Orthorhombic Ga2Al3P3Bi2 from first principles

Ga2Al3P3Bi2 was modelled from Ga2Al3P3Sb2 (Imm2; itself made from AlP by substitution) by replacing Sb by Bi.

We optimised the atoms and lattice with plane-wave r2SCAN in our DFT code, keeping the symmetry. We then ran the hybrid HSE06 (our DFT code) on the result.

Computing times, on virtual CPUs of a shared AMD EPYC server
Method | k-points | One run
r2SCAN (our DFT code) | 6×6×6 | 1.7 min on 1 CPU
rSCAN (VASP) | 6×6×6 | not given
mBEEF (VASP) | 6×6×6 | not given
HSE06 (our DFT code) | 4×4×4 | 62 s on 2 CPUs
DD-r2SCANH (VASP) | 4×4×4 | not given
One run is the wall time to compute the 10-atom cell from scratch, at fixed geometry with those k-points, plus any analysis of its bands, orbitals and charges, which differs between methods. One run of DD-r2SCANH (VASP) leaves out the run for its permittivity.

Spin-orbit coupling is left out of the properties listed below, though the crystal holds Bi. The formation energy's elemental references include orthorhombic P. For the thermal conductivity, force constants were fitted to randomly displaced supercells, with k-meshes of their own, for the phonons' Boltzmann equation with three-phonon, four-phonon and isotope scattering. The crystal is perfect, ordered and at its 0 K volume, and conduction and scattering by electrons are left out. With r2SCAN or PBEsol, half of about 90 measured crystals came within a fifth and nine in ten within a factor of 2, not counting the softest and most anharmonic, for which no value is given. A random alloy can conduct several times less than an ordered one, and tens of times less if its masses differ widely. A learned potential lacks long-range dipole forces, and is typically 10 to 25% from DFT.

data_Ga2Al3P3Bi2
_symmetry_space_group_name_H-M 'Imm2'
_symmetry_Int_Tables_number 44
_cell_length_a 4.1
_cell_length_b 20.494
_cell_length_c 5.815
_cell_angle_alpha 90
_cell_angle_beta 90
_cell_angle_gamma 90
loop_
_atom_site_label
_atom_site_fract_x
_atom_site_fract_y
_atom_site_fract_z
Al1 0 0.3996 0.9587
Al2 0 0 0.0274
P1 0 0.2986 0.7513
P2 0.5 0 0.2468
Ga1 0 0.2124 0.026
Bi1 0 0.1055 0.752

At 0 K, r2SCAN finds no imaginary vibration at the zone centre.

Property | r2SCAN | HSE06
Band gap (eV) | 0.57 | 0.86
Formation energy (eV/atom) | −0.294 | n/a
Volume per atom (Å³) | 24.43 | n/a
Mean lattice thermal conductivity at 300 K (W/(m K)) | 14.7 | n/a

In r2SCAN the gap is nearly direct; the valence edge is mainly Bi p. LDA in the program VASP disagrees on the band gap, giving 0.07 eV. Local-orbital LDA in the program SIESTA disagrees on the band gap, giving 0.11 eV.